Relaxed structures: ScNiSb

In ScNiSb, every Ni atom was replaced by Pd or Pt. Each began in the structure of ScNiSb, and the atoms and the lattice relaxed within its symmetry.

ScNiSb (F-43m), relaxed in LDA (VASP):
{"group": "F-43m", "cell": {"a": 5.981}, "sites": [["Ni", "4d", 0.25, 0.25, 0.75], ["Sb", "4a", 0, 0, 0], ["Sc", "4b", 0, 0, 0.5]]}

ScPdSb (F-43m), relaxed in LDA (VASP):
{"group": "F-43m", "cell": {"a": 6.244}, "sites": [["Pd", "4d", 0.25, 0.25, 0.75], ["Sb", "4a", 0, 0, 0], ["Sc", "4b", 0, 0, 0.5]]}

ScPtSb (F-43m), relaxed in LDA (VASP):
{"group": "F-43m", "cell": {"a": 6.273}, "sites": [["Pt", "4d", 0.25, 0.25, 0.75], ["Sb", "4a", 0, 0, 0], ["Sc", "4b", 0, 0, 0.5]]}

ScPdSb (F-43m), held on the lattice of ScNiSb, relaxed in LDA (VASP):
{"group": "F-43m", "cell": {"a": 5.981}, "sites": [["Pd", "4d", 0.25, 0.25, 0.75], ["Sb", "4a", 0, 0, 0], ["Sc", "4b", 0, 0, 0.5]]}

ScPdSb (F-43m), held on the lattice of ScNiSb, relaxed in PBE (GPAW):
{"group": "F-43m", "cell": {"a": 6.107}, "sites": [["Pd", "4d", 0.25, 0.25, 0.75], ["Sb", "4a", 0, 0, 0], ["Sc", "4b", 0, 0, 0.5]]}
